Relaxed structures: SnGeSTe

In SnGeSTe, one Te atom in 7 was replaced by P, Se or Sb. All runs used one cell of 28 atoms, in which the atoms and the lattice relaxed.

P substituting for Te in SnGeSTe (R3m), 1 in 7, relaxed in r2SCAN (VASP):
{"group": "R3", "cell": {"a": 10.722, "c": 22.213}, "sites": [["Ge", "3a", 0, 0, 0.9986], ["Ge", "9b", 0.0513, 0.8105, 0.6644], ["Ge", "9b", 0.1656, 0.4576, 0.99], ["P", "3a", 0, 0, 0.262], ["S", "3a", 0, 0, 0.7568], ["S", "9b", 0.0432, 0.804, 0.4252], ["S", "9b", 0.1434, 0.4289, 0.7571], ["Sn", "3a", 0, 0, 0.4845], ["Sn", "9b", 0.0454, 0.8151, 0.153], ["Sn", "9b", 0.1436, 0.4265, 0.4833], ["Te", "9b", 0.0501, 0.8094, 0.9299], ["Te", "9b", 0.1435, 0.4257, 0.2631]]}

P substituting for Te in SnGeSTe (R3m), 1 in 7, relaxed in PBEsol (VASP):
{"group": "R3", "cell": {"a": 10.697, "c": 20.69}, "sites": [["Ge", "3a", 0, 0, 0.0048], ["Ge", "9b", 0.0501, 0.8086, 0.6709], ["Ge", "9b", 0.1666, 0.4579, 0.9937], ["P", "3a", 0, 0, 0.2586], ["S", "3a", 0, 0, 0.7515], ["S", "9b", 0.041, 0.8027, 0.4193], ["S", "9b", 0.1457, 0.4291, 0.7513], ["Sn", "3a", 0, 0, 0.4874], ["Sn", "9b", 0.0454, 0.8177, 0.1562], ["Sn", "9b", 0.1431, 0.4248, 0.4855], ["Te", "9b", 0.0501, 0.81, 0.9275], ["Te", "9b", 0.1426, 0.4272, 0.2615]]}

Se substituting for Te in SnGeSTe (R3m), 1 in 7, relaxed in r2SCAN (VASP):
{"group": "R3", "cell": {"a": 10.866, "c": 21.88}, "sites": [["Ge", "3a", 0, 0, 0.9972], ["Ge", "9b", 0.0514, 0.8121, 0.6636], ["Ge", "9b", 0.1522, 0.4394, 0.997], ["S", "3a", 0, 0, 0.7561], ["S", "9b", 0.0413, 0.8035, 0.4249], ["S", "9b", 0.1385, 0.4248, 0.7544], ["Se", "3a", 0, 0, 0.2695], ["Sn", "3a", 0, 0, 0.4858], ["Sn", "9b", 0.0472, 0.8127, 0.1495], ["Sn", "9b", 0.1437, 0.4286, 0.4829], ["Te", "9b", 0.0498, 0.8094, 0.9294], ["Te", "9b", 0.1429, 0.4253, 0.2621]]}

Se substituting for Te in SnGeSTe (R3m), 1 in 7, relaxed in PBEsol (VASP):
{"group": "R3", "cell": {"a": 10.827, "c": 20.478}, "sites": [["Ge", "3a", 0, 0, 0.9967], ["Ge", "9b", 0.047, 0.2276, 0.6656], ["Ge", "9b", 0.1443, 0.717, 0.997], ["S", "3a", 0, 0, 0.2494], ["S", "9b", 0.0465, 0.2408, 0.9174], ["S", "9b", 0.1349, 0.7074, 0.2475], ["Se", "3a", 0, 0, 0.7352], ["Sn", "3a", 0, 0, 0.5125], ["Sn", "9b", 0.0491, 0.2391, 0.1816], ["Sn", "9b", 0.1466, 0.7131, 0.5137], ["Te", "9b", 0.0496, 0.24, 0.4066], ["Te", "9b", 0.1434, 0.7161, 0.7395]]}

Sb substituting for Te in SnGeSTe (R3m), 1 in 7, relaxed in r2SCAN (VASP):
{"group": "R3", "cell": {"a": 10.798, "c": 22.407}, "sites": [["Ge", "3a", 0, 0, 0.9974], ["Ge", "9b", 0.0464, 0.8079, 0.6643], ["Ge", "9b", 0.1484, 0.4369, 0.9933], ["S", "3a", 0, 0, 0.7575], ["S", "9b", 0.0495, 0.8102, 0.4237], ["S", "9b", 0.1462, 0.4303, 0.7586], ["Sb", "3a", 0, 0, 0.2581], ["Sn", "3a", 0, 0, 0.4812], ["Sn", "9b", 0.0471, 0.8135, 0.1515], ["Sn", "9b", 0.1425, 0.4272, 0.4828], ["Te", "9b", 0.0478, 0.8098, 0.9305], ["Te", "9b", 0.143, 0.4298, 0.264]]}

Sb substituting for Te in SnGeSTe (R3m), 1 in 7, relaxed in PBEsol (VASP):
{"group": "R3", "cell": {"a": 10.77, "c": 20.858}, "sites": [["Ge", "3a", 0, 0, 0.0025], ["Ge", "9b", 0.0465, 0.8075, 0.6699], ["Ge", "9b", 0.1477, 0.4362, 0.9991], ["S", "3a", 0, 0, 0.7521], ["S", "9b", 0.0488, 0.81, 0.4184], ["S", "9b", 0.1465, 0.4289, 0.7521], ["Sb", "3a", 0, 0, 0.2581], ["Sn", "3a", 0, 0, 0.4844], ["Sn", "9b", 0.0475, 0.814, 0.1532], ["Sn", "9b", 0.142, 0.4273, 0.4852], ["Te", "9b", 0.0479, 0.8094, 0.9279], ["Te", "9b", 0.1425, 0.4296, 0.2617]]}
